Relaxed structures from a DFT study of Ga on Al's site in AlN (P63mc)

They can include metastable forms and reference structures, such as a clean host or a free molecule. Learned potentials proposed many of the starting structures, and made any amorphous part.

A periodic cell (Al31GaN32), relaxed in r2SCAN:
64
Lattice="7.7677 2.6908 -4.9791 -1.5535 8.0724 -4.9791 7.7677 2.6908 4.9791" pbc="T T T"
N 4.658 9.87 -8.041
N 7.767 9.867 -8.039
Al 3.107 8.969 -7.453
Al 6.212 8.972 -7.453
N 7.765 6.336 -5.574
N 3.115 8.968 -5.553
N 6.212 8.976 -5.553
N 9.325 8.973 -5.553
N 10.873 11.654 -5.552
N 4.66 6.278 -5.55
Al 4.646 4.485 -4.961
Ga 7.766 4.485 -4.955
Al 0.006 7.164 -4.961
Al 3.106 7.176 -4.964
Al 6.206 7.187 -4.961
Al 9.324 7.184 -4.962
Al 4.661 9.867 -4.961
Al 7.768 9.863 -4.963
Al 10.873 9.866 -4.962
Al 12.421 12.549 -4.962
N 1.555 4.487 -3.065
N 4.658 4.485 -3.06
N 10.873 4.484 -3.06
N 3.106 7.175 -3.064
N 6.212 7.176 -3.061
N 9.316 7.175 -3.062
N 12.419 7.179 -3.065
N 4.658 9.863 -3.065
N 7.766 9.862 -3.066
N 10.872 9.867 -3.061
N 13.974 9.871 -3.065
N 7.766 4.485 -2.989
Al -0.003 3.594 -2.486
Al 3.105 3.587 -2.473
Al 6.204 3.584 -2.458
Al 9.329 3.582 -2.457
Al 1.555 6.278 -2.473
Al 4.659 6.279 -2.473
Al 7.765 6.288 -2.459
Al 10.871 6.278 -2.474
Al 3.107 8.967 -2.473
Al 6.213 8.971 -2.473
Al 9.32 8.968 -2.474
Al 12.426 8.97 -2.472
N 1.606 0.866 -0.593
N 3.105 3.586 -0.571
N 6.209 3.588 -0.561
N 9.325 3.585 -0.561
N 4.659 6.279 -0.573
N 7.764 6.282 -0.561
N 10.867 6.276 -0.574
N 13.93 6.251 -0.594
N 6.214 8.971 -0.571
N 9.326 8.963 -0.574
Al 3.12 1.794 0.018
Al 4.654 4.488 0.017
Al 7.767 4.485 0.018
Al 10.878 4.485 0.016
Al 6.208 7.178 0.017
Al 9.32 7.174 0.017
N 7.765 4.485 1.92
N 10.877 4.487 1.913
Al 6.206 3.586 2.493
Al 9.326 3.584 2.493

A periodic cell (Al31GaN32, charge +2), relaxed in r2SCAN:
64
Lattice="7.7677 2.6908 -4.9791 -1.5535 8.0724 -4.9791 7.7677 2.6908 4.9791" pbc="T T T"
N 4.66 9.879 -8.055
N 7.76 9.876 -8.062
Al 6.213 8.966 -7.459
N 4.651 6.314 -5.552
N 7.778 6.418 -5.593
N 3.093 8.987 -5.569
N 6.211 8.993 -5.577
N 9.34 9.012 -5.565
N 10.907 11.717 -5.541
Al 3.072 7.215 -4.95
Al 6.202 7.232 -4.968
Al 9.336 7.253 -4.951
Al 4.686 9.873 -4.978
Al 7.772 9.868 -4.983
Al 10.884 9.89 -4.964
Al 12.533 12.457 -4.953
Al 4.439 4.643 -4.87
Ga 7.773 4.756 -4.773
N 1.568 4.512 -3.069
N 4.663 4.475 -3.065
N 10.872 4.489 -3.064
N 3.116 7.189 -3.06
N 6.216 7.154 -3.085
N 9.337 7.194 -3.055
N 4.669 9.845 -3.097
N 7.756 9.843 -3.098
N 10.883 9.875 -3.065
N 13.973 9.866 -3.055
N 12.469 7.152 -3.003
N 7.773 4.521 -2.924
Al 3.079 3.583 -2.461
Al 6.207 3.577 -2.453
Al 9.337 3.572 -2.452
Al 1.559 6.299 -2.476
Al 4.669 6.294 -2.454
Al 10.88 6.298 -2.454
Al 6.216 8.938 -2.484
Al 3.136 8.973 -2.459
Al 9.32 8.999 -2.483
Al 12.434 8.975 -2.476
Al 10.868 11.662 -2.493
Al 7.776 6.343 -2.422
N 0.889 0.662 -0.754
N 14.689 6.036 -0.757
N 3.101 3.618 -0.561
N 6.201 3.587 -0.57
N 9.351 3.589 -0.574
N 4.646 6.255 -0.564
N 7.783 6.294 -0.567
N 10.874 6.284 -0.557
N 6.213 8.807 -0.597
N 9.298 9.012 -0.577
Al 7.785 4.5 -0.06
Al 4.682 4.5 0.049
Al 10.881 4.484 0.047
Al 6.209 7.099 0.04
Al 9.29 7.205 0.025
Al 7.672 9.756 0.019
Al 3.304 1.937 0.1
N 7.773 4.549 1.8
N 10.834 4.472 1.968
Al 6.324 3.571 2.39
Al 9.224 3.567 2.384
Al 7.774 6.3 2.463

A periodic cell (Al31GaN32, charge -2), relaxed in r2SCAN:
64
Lattice="7.7677 2.6908 -4.9791 -1.5535 8.0724 -4.9791 7.7677 2.6908 4.9791" pbc="T T T"
N 4.661 9.889 -8.053
N 7.779 9.874 -8.047
Al 3.113 8.978 -7.451
Al 6.213 8.987 -7.456
N 7.755 6.42 -5.728
N 4.655 6.281 -5.554
N 3.108 8.948 -5.559
N 9.348 8.949 -5.554
N 6.207 8.981 -5.559
N 10.904 11.646 -5.554
Al 9.283 7.146 -4.989
Al 0.003 7.206 -4.988
Al 3.107 7.175 -4.964
Al 6.235 7.163 -4.988
Al 4.642 9.84 -4.956
Al 10.873 9.866 -4.968
Al 12.434 12.604 -4.99
Ga 7.723 4.502 -4.899
Al 7.791 9.821 -4.945
N 1.591 4.502 -3.081
N 4.675 4.48 -3.071
N 10.873 4.47 -3.068
N 3.113 7.172 -3.064
N 6.224 7.165 -3.071
N 9.301 7.162 -3.073
N 12.378 7.203 -3.081
N 4.665 9.823 -3.083
N 7.764 9.825 -3.067
N 10.863 9.872 -3.067
N 13.933 9.895 -3.079
Al 3.114 3.592 -2.474
Al 1.558 6.271 -2.469
Al 4.674 6.27 -2.486
Al 10.859 6.269 -2.476
Al 3.116 8.969 -2.47
Al 6.214 8.961 -2.475
Al 9.316 8.959 -2.472
Al 12.417 8.975 -2.473
Al 6.231 3.599 -2.406
Al 9.344 3.574 -2.37
Al 7.766 6.262 -2.401
N 7.795 4.471 -2.132
N 13.846 6.216 -0.754
N 1.644 0.845 -0.712
N 3.077 3.578 -0.58
N 4.657 6.28 -0.589
N 10.859 6.276 -0.58
N 6.207 8.999 -0.581
N 9.338 8.979 -0.579
N 6.083 3.524 -0.475
N 9.463 3.504 -0.454
N 7.757 6.425 -0.472
Al 7.772 4.482 -0.21
Al 3.083 1.776 -0.009
Al 4.609 4.484 0.023
Al 10.924 4.485 0.034
Al 6.187 7.22 0.024
Al 9.334 7.205 0.025
Al 12.447 7.163 -0.011
N 7.764 4.486 1.797
N 10.909 4.508 1.912
Al 6.207 3.589 2.386
Al 9.314 3.592 2.412
Al 7.763 6.281 2.389

A periodic cell (Al31GaN32, charge -4), relaxed in r2SCAN:
64
Lattice="7.7677 2.6908 -4.9791 -1.5535 8.0724 -4.9791 7.7677 2.6908 4.9791" pbc="T T T"
N 4.669 9.838 -8.052
N 7.788 9.888 -8.056
Al 3.124 8.965 -7.465
Al 6.234 8.986 -7.468
N 7.801 6.366 -5.551
N 3.142 8.962 -5.574
N 6.253 8.968 -5.582
N 4.669 6.251 -5.541
N 9.347 8.908 -5.536
N 10.88 11.443 -5.469
Ga 7.441 4.32 -5.329
Al 6.246 7.161 -4.969
Al -0.026 7.254 -4.979
Al 7.821 9.843 -4.958
Al 4.695 9.89 -5.022
Al 12.338 12.617 -4.987
Al 9.352 7.128 -4.933
Al 3.119 7.195 -4.937
Al 10.886 9.748 -4.912
N 12.447 7.245 -3.181
N 4.748 9.864 -3.171
N 4.629 4.51 -3.08
N 10.933 4.497 -3.077
N 6.238 7.194 -3.075
N 7.812 9.848 -3.064
N 13.975 9.891 -3.064
N 1.521 4.516 -3.009
N 3.123 7.232 -3.046
N 9.408 7.182 -3.04
N 10.896 9.84 -3.016
Al 6.306 3.641 -2.672
Al 3.096 3.595 -2.496
N 7.894 4.559 -2.479
Al 4.67 6.299 -2.499
Al 12.467 8.946 -2.464
Al 6.23 9.004 -2.494
Al 9.42 3.601 -2.436
Al 1.579 6.301 -2.448
Al 7.828 6.356 -2.435
Al 9.352 8.955 -2.433
Al 3.199 9.133 -2.351
Al 11.049 6.254 -2.349
N 12.909 5.682 -1.094
N 6.188 3.552 -0.679
N 1.66 0.903 -0.649
N 9.482 3.511 -0.565
N 3.128 3.579 -0.602
N 4.677 6.263 -0.61
N 7.696 6.456 -0.567
N 6.178 9.037 -0.589
N 10.639 6.339 -0.485
N 9.309 9.021 -0.54
Al 7.827 4.52 -0.352
Al 3.138 1.799 0.007
Al 4.708 4.463 -0.05
Al 10.977 4.513 -0.014
Al 12.372 7.085 -0.008
Al 6.161 7.235 0.021
Al 9.204 7.248 0.095
N 7.875 4.529 1.568
N 10.923 4.499 1.898
Al 9.297 3.629 2.422
Al 6.289 3.659 2.506
Al 7.737 6.177 2.501

A periodic cell (Al31GaN32, charge -4, atomic moments summing to 0.9 μB), relaxed in r2SCAN:
64
Lattice="7.7677 2.6908 -4.9791 -1.5535 8.0724 -4.9791 7.7677 2.6908 4.9791" pbc="T T T"
N 7.781 9.892 -8.051
N 4.663 9.845 -8.05
Al 6.229 8.983 -7.479
N 4.622 6.302 -5.558
N 7.824 6.355 -5.558
N 3.142 8.986 -5.586
N 6.261 8.952 -5.592
N 9.345 8.928 -5.543
N 10.872 11.468 -5.453
Ga 7.424 4.294 -5.061
Al 6.24 7.121 -4.982
Al -0.068 7.263 -4.984
Al 4.707 9.869 -5.036
Al 7.811 9.856 -4.976
Al 12.405 12.671 -5.028
Al 9.362 7.139 -4.93
Al 3.09 7.215 -4.947
Al 10.89 9.765 -4.921
N 12.459 7.255 -3.201
N 4.756 9.853 -3.191
N 4.623 4.509 -3.057
N 10.926 4.502 -3.067
N 3.118 7.247 -3.051
N 6.247 7.18 -3.084
N 7.815 9.858 -3.08
N 13.986 9.886 -3.082
N 1.515 4.529 -3.027
N 9.41 7.175 -3.032
N 10.891 9.838 -3.027
N 7.863 4.535 -2.868
Al 6.262 3.624 -2.621
Al 3.087 3.602 -2.51
Al 9.385 3.62 -2.474
Al 1.578 6.318 -2.459
Al 4.663 6.306 -2.513
Al 7.832 6.307 -2.471
Al 6.24 8.988 -2.508
Al 12.464 8.954 -2.468
Al 10.885 11.655 -2.504
Al -0.013 3.552 -2.445
Al 9.349 8.951 -2.439
Al 11.089 6.251 -2.321
Al 3.198 9.155 -2.336
N 12.874 5.659 -1.168
N 6.242 3.577 -0.666
N 1.692 0.915 -0.626
N 3.138 3.59 -0.609
N 9.399 3.566 -0.58
N 4.675 6.264 -0.622
N 7.723 6.334 -0.578
N 6.202 8.952 -0.611
N 10.679 6.358 -0.459
N 9.278 9.019 -0.545
Al 4.705 4.474 -0.063
Al 7.81 4.498 -0.113
Al 3.149 1.815 0.018
Al 10.965 4.528 -0.013
Al 12.489 7.113 -0.03
Al 6.181 7.186 -0.001
Al 9.217 7.244 0.071
N 7.84 4.516 1.771
N 10.905 4.5 1.893
Al 6.255 3.62 2.525
Al 9.33 3.61 2.49

A periodic cell (Al31GaN32, charge -3, atomic moments summing to 0.4 μB), relaxed in r2SCAN:
64
Lattice="7.7677 2.6908 -4.9791 -1.5535 8.0724 -4.9791 7.7677 2.6908 4.9791" pbc="T T T"
N 4.659 9.894 -8.046
N 7.776 9.864 -8.045
Al 3.099 8.986 -7.444
Al 6.212 8.979 -7.447
N 7.781 6.455 -5.753
N 4.63 6.295 -5.571
N 6.204 8.946 -5.556
N 9.356 8.944 -5.557
N 3.097 8.957 -5.553
N 10.912 11.633 -5.553
Al 6.242 7.083 -4.955
Al 9.289 7.135 -4.976
Al 0.001 7.215 -4.99
Al 3.096 7.182 -4.968
Al 4.644 9.822 -4.96
Al 7.785 9.817 -4.977
Al 10.872 9.863 -4.965
Al 12.44 12.592 -4.985
Al 4.779 4.504 -4.947
Ga 7.679 4.581 -4.787
N 1.588 4.502 -3.091
N 10.902 4.483 -3.05
N 3.11 7.173 -3.064
N 9.304 7.166 -3.057
N 12.386 7.209 -3.084
N 4.67 9.821 -3.092
N 7.763 9.813 -3.103
N 10.857 9.879 -3.068
N 13.93 9.893 -3.088
N 4.628 4.48 -3.028
N 6.208 7.194 -3.034
Al 3.09 3.581 -2.466
Al 9.302 3.614 -2.456
Al 1.556 6.267 -2.471
Al 4.669 6.271 -2.478
Al 10.875 6.278 -2.459
Al 3.127 8.97 -2.466
Al 6.216 8.978 -2.471
Al 9.308 8.968 -2.468
Al 12.411 8.98 -2.474
Al 6.203 3.618 -2.406
Al 7.748 6.268 -2.403
N 7.756 4.486 -2.104
N 1.704 0.788 -0.787
N 13.86 6.172 -0.769
N 3.075 3.571 -0.574
N 4.657 6.277 -0.579
N 10.903 6.296 -0.568
N 6.212 8.995 -0.576
N 9.337 8.971 -0.578
N 6.077 3.509 -0.465
N 9.464 3.506 -0.492
N 7.77 6.43 -0.466
Al 7.769 4.479 -0.21
Al 3.036 1.77 0.006
Al 4.607 4.474 0.021
Al 10.928 4.492 0.007
Al 6.195 7.217 0.019
Al 9.358 7.201 0.02
N 7.767 4.485 1.781
N 10.91 4.512 1.882
Al 6.215 3.584 2.386
Al 9.324 3.58 2.382
Al 7.764 6.281 2.382

A periodic cell (Al77GaN78), relaxed in r2SCAN:
156
Lattice="10.8748 2.6908 4.9791 6.2141 5.3816 -9.9581 -1.5535 8.0724 9.9581" pbc="T T T"
Al 7.772 6.277 -7.445
N 10.875 6.279 -5.557
N 4.655 6.275 -5.549
N 7.772 6.277 -5.549
Al 4.659 4.483 -4.963
Al 7.767 4.485 -4.964
Al 6.213 7.176 -4.975
Al 9.322 7.176 -4.964
Al 12.429 7.176 -4.971
N 4.66 4.483 -3.065
N 7.767 4.483 -3.065
N 6.214 7.177 -3.074
N 9.324 7.177 -3.065
N 12.428 7.176 -3.07
N 15.536 7.175 -3.068
N 7.769 9.868 -3.066
N 10.875 9.868 -3.07
N 13.983 9.865 -3.069
Al 3.106 3.586 -2.48
Al 6.213 3.585 -2.479
Al 4.662 6.28 -2.482
Al 7.767 6.28 -2.485
Al 10.876 6.278 -2.478
Al 13.981 6.277 -2.482
Al 6.214 8.97 -2.482
Al 9.322 8.971 -2.478
Al 12.427 8.971 -2.48
Al 15.53 8.965 -2.466
N 1.591 0.876 -0.597
N 3.107 3.587 -0.579
N 6.214 3.586 -0.58
N 4.661 6.279 -0.582
N 7.768 6.28 -0.586
N 10.877 6.278 -0.578
N 13.983 6.278 -0.583
N 6.215 8.97 -0.581
N 9.324 8.969 -0.58
N 12.428 8.971 -0.581
N 4.662 11.662 -0.579
N 7.769 11.655 -0.579
N 10.874 11.661 -0.58
N 13.982 11.66 -0.578
Al 3.115 1.793 0.011
Al 1.558 4.493 0.011
Al 4.662 4.486 0.009
Al 7.765 4.487 0.005
Al 10.876 4.483 0.008
Al 3.11 7.178 0.009
Al 6.215 7.176 0.006
Al 9.32 7.176 0.005
Al 12.432 7.178 0.006
Al 4.662 9.867 0.009
Al 7.77 9.864 0.009
Al 10.875 9.868 0.01
Al 13.98 9.867 0.015
Al 6.219 12.552 0.011
Al 9.32 12.557 0.009
Al 12.428 12.557 0.01
N 3.107 1.793 1.912
N 1.553 4.484 1.911
N 4.66 4.484 1.909
N 7.766 4.486 1.903
N 10.875 4.485 1.91
N 3.11 7.176 1.908
N 6.215 7.176 1.907
N 9.321 7.176 1.903
N 12.431 7.177 1.904
N 4.661 9.869 1.909
N 7.768 9.867 1.909
N 10.874 9.866 1.91
N 13.98 9.868 1.913
N 6.215 12.56 1.912
N 9.321 12.558 1.91
N 12.426 12.557 1.91
N 15.533 12.559 1.914
N -0.001 1.794 1.966
Al 3.107 3.587 2.501
Al 6.215 3.589 2.499
Al 9.317 3.585 2.49
Al 1.556 6.28 2.497
Al 4.662 6.278 2.498
Al 7.769 6.279 2.494
Al 10.876 6.284 2.49
Al 3.108 8.97 2.498
Al 6.215 8.97 2.498
Al 9.321 8.969 2.499
Al 12.428 8.969 2.5
Al 4.662 11.662 2.502
Al 7.768 11.66 2.5
Al 10.873 11.66 2.5
Al 13.98 11.662 2.502
Al 9.324 14.352 2.501
Al 12.43 14.351 2.5
N -0.001 3.595 4.409
N 3.103 3.588 4.401
N 6.208 3.589 4.399
N 9.281 3.563 4.381
N 1.557 6.278 4.397
N 4.661 6.278 4.397
N 7.767 6.278 4.396
N 10.876 6.325 4.382
N 3.109 8.969 4.396
N 6.215 8.969 4.398
N 9.317 8.973 4.398
N 12.432 8.975 4.4
N 4.66 11.661 4.402
N 7.766 11.662 4.4
N 10.872 11.658 4.4
N 13.982 11.663 4.401
N 12.426 14.345 4.4
Al 1.553 4.487 4.994
Al 4.657 4.485 4.988
Al 7.759 4.484 4.989
Ga 10.872 4.485 4.995
Al 3.108 7.176 4.988
Al 6.214 7.175 4.987
Al 9.317 7.181 4.988
Al 1.557 9.866 4.984
Al 4.661 9.866 4.988
Al 7.766 9.869 4.988
Al 10.874 9.864 4.987
Al 9.32 12.557 4.99
Al 12.425 12.553 4.989
Al 13.977 15.24 4.99
N 0 7.174 6.882
N 3.106 7.177 6.888
N 6.215 7.174 6.888
N 9.322 7.174 6.888
N 1.555 9.868 6.882
N 4.661 9.865 6.887
N 7.767 9.866 6.888
N 10.875 9.865 6.888
N 9.321 12.556 6.89
N 12.428 12.556 6.888
Al 1.553 6.28 7.48
Al 4.66 6.28 7.479
Al 7.768 6.278 7.48
Al 10.875 6.285 7.492
Al 0.005 8.967 7.47
Al 3.106 8.971 7.478
Al 6.214 8.968 7.477
Al 9.321 8.968 7.476
Al 7.767 11.659 7.48
Al 10.875 11.659 7.478
N 3.113 8.97 9.378
N 6.216 8.968 9.376
N 9.322 8.968 9.374
N 7.767 11.659 9.38
N 10.876 11.658 9.379
Al 9.319 7.177 9.973
Al 4.665 9.865 9.968
Al 7.77 9.863 9.964
Al 10.876 9.862 9.964
N 4.663 9.867 11.868
N 7.768 9.864 11.862
Al 9.322 8.971 12.457

A periodic cell (Al31GaN32), relaxed in HSE06:
64
Lattice="7.7677 2.6908 -4.9791 -1.5535 8.0724 -4.9791 7.7677 2.6908 4.9791" pbc="T T T"
N 4.659 9.869 -8.041
N 7.767 9.868 -8.04
Al 3.106 8.969 -7.452
Al 6.213 8.971 -7.452
N 4.661 6.277 -5.55
N 7.766 6.319 -5.567
N 3.112 8.969 -5.552
N 6.212 8.974 -5.553
N 9.324 8.972 -5.552
N 10.873 11.656 -5.552
Al 4.651 4.484 -4.963
Ga 7.767 4.484 -4.956
Al 0.004 7.169 -4.962
Al 3.106 7.175 -4.964
Al 6.209 7.183 -4.963
Al 9.322 7.182 -4.962
Al 4.66 9.865 -4.961
Al 7.767 9.864 -4.962
Al 10.873 9.867 -4.962
Al 12.422 12.552 -4.963
N 1.555 4.487 -3.064
N 4.66 4.485 -3.061
N 10.873 4.484 -3.061
N 3.105 7.176 -3.064
N 6.213 7.175 -3.061
N 9.317 7.174 -3.062
N 12.421 7.178 -3.065
N 4.659 9.863 -3.064
N 7.766 9.862 -3.065
N 10.872 9.867 -3.061
N 13.975 9.87 -3.065
N 7.765 4.485 -3.008
Al -0.002 3.594 -2.482
Al 3.106 3.588 -2.473
Al 6.208 3.585 -2.459
Al 9.325 3.585 -2.459
Al 1.554 6.278 -2.473
Al 4.659 6.278 -2.474
Al 7.766 6.285 -2.459
Al 10.872 6.278 -2.473
Al 3.108 8.968 -2.473
Al 6.213 8.97 -2.473
Al 9.32 8.969 -2.473
Al 12.426 8.97 -2.473
N 1.588 0.876 -0.59
N 3.104 3.586 -0.572
N 6.207 3.586 -0.561
N 9.323 3.586 -0.562
N 4.658 6.279 -0.574
N 7.765 6.284 -0.561
N 10.869 6.277 -0.574
N 13.946 6.259 -0.589
N 6.213 8.972 -0.572
N 9.324 8.964 -0.573
Al 3.114 1.792 0.017
Al 4.655 4.488 0.017
Al 7.765 4.485 0.015
Al 10.876 4.485 0.017
Al 6.208 7.178 0.017
Al 9.321 7.175 0.018
N 7.765 4.486 1.919
N 10.877 4.488 1.914
Al 6.207 3.585 2.497
Al 9.325 3.584 2.495

A periodic cell (Al31GaN32, charge +2), relaxed in HSE06:
64
Lattice="7.7677 2.6908 -4.9791 -1.5535 8.0724 -4.9791 7.7677 2.6908 4.9791" pbc="T T T"
N 4.662 9.881 -8.057
N 7.759 9.88 -8.065
Al 6.214 8.971 -7.457
N 4.655 6.31 -5.553
N 7.78 6.418 -5.588
N 3.091 8.984 -5.572
N 6.214 8.996 -5.576
N 9.344 9.019 -5.57
N 10.904 11.716 -5.546
Al 3.076 7.214 -4.953
Al 6.203 7.236 -4.967
Al 9.337 7.263 -4.952
Al 4.686 9.868 -4.981
Al 7.776 9.868 -4.984
Al 10.887 9.892 -4.961
Al 12.529 12.454 -4.954
Al 4.432 4.644 -4.868
Ga 7.773 4.751 -4.775
N 1.572 4.512 -3.069
N 4.669 4.478 -3.067
N 10.866 4.487 -3.069
N 3.118 7.188 -3.063
N 6.216 7.157 -3.085
N 9.334 7.191 -3.057
N 4.666 9.845 -3.099
N 7.754 9.843 -3.098
N 10.881 9.873 -3.063
N 13.975 9.869 -3.052
N 12.466 7.149 -3.006
N 7.771 4.525 -2.922
Al 3.085 3.582 -2.464
Al 1.559 6.301 -2.482
Al 4.671 6.296 -2.451
Al 10.876 6.297 -2.458
Al 6.215 8.939 -2.483
Al 3.131 8.973 -2.461
Al 9.318 8.994 -2.486
Al 12.434 8.974 -2.48
Al 10.869 11.663 -2.498
Al 6.209 3.576 -2.446
Al 9.332 3.573 -2.448
Al 7.774 6.345 -2.417
N 0.882 0.656 -0.755
N 14.688 6.031 -0.755
N 3.095 3.613 -0.563
N 6.199 3.587 -0.563
N 9.352 3.591 -0.569
N 4.646 6.255 -0.563
N 7.785 6.291 -0.561
N 10.877 6.284 -0.562
N 6.214 8.807 -0.593
N 9.303 9.011 -0.579
Al 7.784 4.498 -0.052
Al 4.675 4.502 0.047
Al 10.883 4.486 0.048
Al 6.209 7.097 0.041
Al 9.293 7.203 0.023
Al 7.677 9.756 0.016
Al 3.313 1.939 0.101
N 7.772 4.548 1.808
N 10.834 4.471 1.968
Al 6.319 3.569 2.395
Al 9.226 3.565 2.388
Al 7.777 6.303 2.467

A periodic cell (Al31GaN32, charge -2), relaxed in HSE06:
64
Lattice="7.7677 2.6908 -4.9791 -1.5535 8.0724 -4.9791 7.7677 2.6908 4.9791" pbc="T T T"
N 4.661 9.885 -8.048
N 7.78 9.871 -8.044
Al 6.215 8.984 -7.456
Al 3.11 8.98 -7.446
N 7.756 6.409 -5.73
N 4.654 6.281 -5.558
N 3.106 8.951 -5.553
N 6.209 8.979 -5.559
N 9.349 8.945 -5.548
N 10.909 11.647 -5.549
Al 9.282 7.14 -4.987
Al 0 7.211 -4.985
Al 3.107 7.175 -4.963
Al 6.236 7.158 -4.992
Al 4.644 9.84 -4.954
Al 10.875 9.865 -4.969
Al 12.437 12.609 -4.986
Ga 7.723 4.503 -4.892
Al 7.792 9.821 -4.945
N 1.592 4.501 -3.08
N 4.675 4.481 -3.074
N 10.877 4.471 -3.067
N 3.109 7.173 -3.063
N 6.225 7.164 -3.074
N 9.304 7.165 -3.07
N 12.375 7.207 -3.087
N 4.665 9.823 -3.081
N 7.762 9.823 -3.067
N 10.857 9.876 -3.068
N 13.928 9.895 -3.085
Al 3.118 3.593 -2.476
Al 1.558 6.269 -2.464
Al 4.674 6.271 -2.493
Al 10.861 6.27 -2.478
Al 3.117 8.969 -2.465
Al 6.213 8.957 -2.475
Al 9.314 8.961 -2.466
Al 12.411 8.978 -2.477
Al 6.232 3.599 -2.411
Al 9.345 3.574 -2.373
Al 7.766 6.261 -2.406
N 7.796 4.471 -2.121
N 13.856 6.219 -0.757
N 1.634 0.85 -0.714
N 3.077 3.576 -0.582
N 4.657 6.28 -0.595
N 10.861 6.278 -0.581
N 6.207 9.002 -0.581
N 9.336 8.979 -0.573
N 6.085 3.523 -0.479
N 9.465 3.504 -0.457
N 7.758 6.424 -0.477
Al 7.773 4.482 -0.202
Al 3.077 1.774 -0.009
Al 4.61 4.484 0.017
Al 10.925 4.486 0.033
Al 6.188 7.22 0.019
Al 9.334 7.203 0.026
Al 12.452 7.163 -0.013
N 7.762 4.487 1.806
N 10.908 4.509 1.911
Al 6.201 3.59 2.382
Al 9.315 3.591 2.409
Al 7.759 6.287 2.386

A periodic cell (Al31GaN32, charge -4), relaxed in HSE06:
64
Lattice="7.7677 2.6908 -4.9791 -1.5535 8.0724 -4.9791 7.7677 2.6908 4.9791" pbc="T T T"
N 4.666 9.84 -8.051
N 7.787 9.887 -8.056
Al 3.124 8.964 -7.465
Al 6.232 8.986 -7.469
N 7.802 6.359 -5.559
N 3.144 8.963 -5.574
N 6.253 8.966 -5.583
N 4.666 6.251 -5.543
N 9.345 8.905 -5.538
N 10.878 11.441 -5.471
Ga 7.461 4.323 -5.301
Al 6.246 7.157 -4.974
Al -0.028 7.259 -4.981
Al 7.82 9.841 -4.957
Al 4.696 9.889 -5.02
Al 12.338 12.614 -4.987
Al 9.35 7.126 -4.936
Al 3.117 7.195 -4.939
Al 10.885 9.744 -4.916
N 12.448 7.242 -3.178
N 4.743 9.864 -3.168
N 4.631 4.506 -3.082
N 10.935 4.497 -3.076
N 6.236 7.196 -3.079
N 7.813 9.848 -3.065
N 13.974 9.893 -3.067
N 1.525 4.52 -3.011
N 3.124 7.229 -3.049
N 9.407 7.183 -3.044
N 10.897 9.838 -3.018
Al 6.308 3.641 -2.665
Al 3.096 3.594 -2.497
N 7.895 4.562 -2.465
Al 4.67 6.298 -2.503
Al 12.468 8.945 -2.465
Al 6.229 9.007 -2.495
Al 9.421 3.601 -2.434
Al 1.579 6.303 -2.45
Al 7.828 6.36 -2.436
Al 9.352 8.954 -2.435
Al 3.198 9.128 -2.351
Al 11.048 6.254 -2.35
N 12.907 5.681 -1.089
N 6.191 3.553 -0.672
N 1.659 0.909 -0.648
N 9.484 3.509 -0.564
N 3.127 3.576 -0.602
N 4.678 6.26 -0.613
N 7.693 6.459 -0.568
N 6.178 9.04 -0.59
N 10.636 6.339 -0.488
N 9.306 9.024 -0.541
Al 7.831 4.522 -0.344
Al 3.14 1.796 0.007
Al 4.708 4.461 -0.048
Al 10.977 4.513 -0.015
Al 12.366 7.087 -0.012
Al 6.159 7.238 0.018
Al 9.203 7.25 0.093
N 7.878 4.536 1.572
N 10.924 4.499 1.897
Al 9.296 3.628 2.42
Al 6.291 3.656 2.512
Al 7.74 6.186 2.493

A periodic cell (Al31GaN32, charge -3, net moment 1 μB), relaxed in HSE06:
64
Lattice="7.7677 2.6908 -4.9791 -1.5535 8.0724 -4.9791 7.7677 2.6908 4.9791" pbc="T T T"
N 4.657 9.89 -8.047
N 7.775 9.863 -8.048
Al 3.095 8.985 -7.441
Al 6.212 8.977 -7.449
N 7.778 6.45 -5.757
N 4.636 6.294 -5.572
N 9.36 8.942 -5.552
N 3.104 8.958 -5.55
N 6.205 8.958 -5.559
N 10.917 11.634 -5.551
Al 4.768 4.501 -4.95
Al 6.243 7.094 -4.958
Al 9.288 7.132 -4.979
Al 0.002 7.213 -4.993
Al 3.099 7.18 -4.974
Al 4.646 9.825 -4.955
Al 7.788 9.816 -4.976
Al 10.876 9.862 -4.968
Al 12.444 12.596 -4.988
Ga 7.674 4.589 -4.791
N 1.589 4.505 -3.09
N 10.894 4.481 -3.055
N 3.104 7.177 -3.068
N 9.305 7.169 -3.059
N 12.384 7.211 -3.085
N 4.667 9.82 -3.087
N 7.76 9.812 -3.102
N 10.854 9.88 -3.072
N 13.925 9.892 -3.091
N 4.637 4.484 -3.029
N 6.207 7.188 -3.036
Al 3.096 3.587 -2.471
Al 1.555 6.269 -2.467
Al 4.663 6.275 -2.479
Al 10.875 6.276 -2.462
Al 3.121 8.972 -2.464
Al 6.213 8.972 -2.473
Al 9.306 8.971 -2.464
Al 12.407 8.982 -2.476
Al 6.2 3.609 -2.398
Al 9.304 3.607 -2.449
Al 7.75 6.268 -2.403
N 7.755 4.482 -2.096
N 1.71 0.786 -0.783
N 13.866 6.181 -0.765
N 3.075 3.573 -0.578
N 4.66 6.275 -0.582
N 10.893 6.29 -0.574
N 6.212 8.994 -0.578
N 9.338 8.966 -0.573
N 6.081 3.512 -0.464
N 9.463 3.506 -0.488
N 7.77 6.424 -0.47
Al 7.773 4.476 -0.198
Al 3.041 1.771 0.001
Al 4.607 4.474 0.021
Al 10.929 4.49 0.006
Al 6.196 7.216 0.017
Al 9.356 7.197 0.021
N 7.768 4.484 1.797
N 10.911 4.516 1.881
Al 6.21 3.583 2.387
Al 9.33 3.577 2.387
Al 7.764 6.287 2.376
